Relaxed structures: CaAg2C2O6

In CaAg2C2O6, every Ca atom was replaced by Mg or Pb. Each began in the structure of CaAg2C2O6, and the atoms and the lattice relaxed within its symmetry.

CaAg2C2O6 (P-3), unstable to distortion according to a learned potential, relaxed in rev-vdW-DF2 (VASP):
{"group": "P-3", "cell": {"a": 5.342, "c": 5.969}, "sites": [["Ag", "2d", "1/3", "2/3", 0.2849], ["C", "2d", "1/3", "2/3", 0.772], ["Ca", "1a", 0, 0, 0], ["O", "6g", 0.1209, 0.4012, 0.7715]]}

MgAg2C2O6 (P-3), unstable to distortion according to a learned potential, relaxed in rev-vdW-DF2 (VASP):
{"group": "P-3", "cell": {"a": 5.095, "c": 5.886}, "sites": [["Ag", "2d", "1/3", "2/3", 0.3096], ["C", "2d", "1/3", "2/3", 0.7984], ["Mg", "1a", 0, 0, 0], ["O", "6g", 0.1255, 0.3819, 0.7949]]}

PbAg2C2O6 (P-3), unstable to distortion according to a learned potential, relaxed in rev-vdW-DF2 (VASP):
{"group": "P-3", "cell": {"a": 5.479, "c": 6.17}, "sites": [["Ag", "2d", "1/3", "2/3", 0.2822], ["C", "2d", "1/3", "2/3", 0.7545], ["O", "6g", 0.1133, 0.415, 0.7538], ["Pb", "1a", 0, 0, 0]]}

PbAg2C2O6 (P-3), held on the lattice of CaAg2C2O6, relaxed in r2SCAN+rVV10 (VASP):
{"group": "P-3", "cell": {"a": 5.333, "c": 5.796}, "sites": [["Ag", "2d", "1/3", "2/3", 0.2731], ["C", "2d", "1/3", "2/3", 0.7353], ["O", "6g", 0.1162, 0.4059, 0.7342], ["Pb", "1a", 0, 0, 0]]}

PbAg2C2O6 (P-3), held on the lattice of CaAg2C2O6, relaxed in rev-vdW-DF2 (VASP):
{"group": "P-3", "cell": {"a": 5.342, "c": 5.969}, "sites": [["Ag", "2d", "1/3", "2/3", 0.2778], ["C", "2d", "1/3", "2/3", 0.7382], ["O", "6g", 0.1149, 0.4052, 0.7373], ["Pb", "1a", 0, 0, 0]]}
